Crystal record: RbKBaSnI6 (R3)

RbKBaSnI6 was derived from K2BaSnI6 (R3) by replacing 50% of the K by Rb in an ordered pattern.

Method
r2SCAN: meta-GGA DFT (our DFT code), gave the structure
HSE06: hybrid DFT (our DFT code), relaxed for itself
PBEsol: plane-wave DFT (our DFT code), relaxed for itself

Computing times, on virtual CPUs of a shared AMD EPYC server
Method | k-points | One run
r2SCAN (our DFT code) | 4×4×4 | 2.2 min on 1 CPU
PBEsol (our DFT code) | 4×4×4 | 75 s on 1 CPU
r2SCAN+SOC (our DFT code) | 4×4×4 | 76 s on 4 CPUs
SCAN0 (VASP) | 2×2×2 | not given
HSE06 (our DFT code) | 2×2×2 | 43 s on 2 CPUs
One run is the wall time to compute the 10-atom cell from scratch, at fixed geometry with those k-points, plus any analysis of its bands, orbitals and charges, which differs between methods. Semilocal runs correct the energies, forces and stresses of SCAN0 (VASP) and HSE06 (our DFT code) for a coarse k-mesh, and a single run's time leaves them out.

Spin-orbit coupling is left out of the properties listed below, though the crystal holds I. The formation energy's elemental references include the I2 molecule. The HSE06 k-mesh is coarse, which can put its gap about 0.05 eV off.

Structure
data_RbKBaSnI6
_symmetry_space_group_name_H-M 'R3'
_symmetry_Int_Tables_number 146
_cell_length_a 8.832
_cell_length_b 8.832
_cell_length_c 22.346
_cell_angle_alpha 90
_cell_angle_beta 90
_cell_angle_gamma 120
loop_
_atom_site_label
_atom_site_fract_x
_atom_site_fract_y
_atom_site_fract_z
Rb1 0 0 0.9916
K1 0 0 0.4946
Sn1 0 0 0.7011
I1 0.3329 0.0465 0.1082
I2 0.2903 0.3653 0.2792
Ba1 0 0 0.2019

K has 6 I at 3.56 to 3.63 Å; Rb has 6 I at 3.62 to 3.79 Å; Ba has 6 I at 3.42 to 3.46 Å.

Stability
At 0 K, r2SCAN finds no imaginary vibration at the zone centre.

Properties
Band gap (eV): r2SCAN gives 3.18, HSE06 gives 3.58, PBEsol gives 2.81
Formation energy (eV/atom): r2SCAN gives −1.582, HSE06 gives −1.477, PBEsol gives −1.441
Volume per atom (Å³): r2SCAN gives 50.32, HSE06 gives 50.72, PBEsol gives 48.09
Mean static permittivity: r2SCAN gives 10.0, PBEsol gives 9.6
Bulk modulus (GPa): HSE06 gives 14, PBEsol gives 14
Harmonic-mean electron mass (m_e): r2SCAN gives 0.886, HSE06 gives 0.807, PBEsol gives 0.853

In r2SCAN the gap is indirect; the valence edge is mainly I p and Sn s.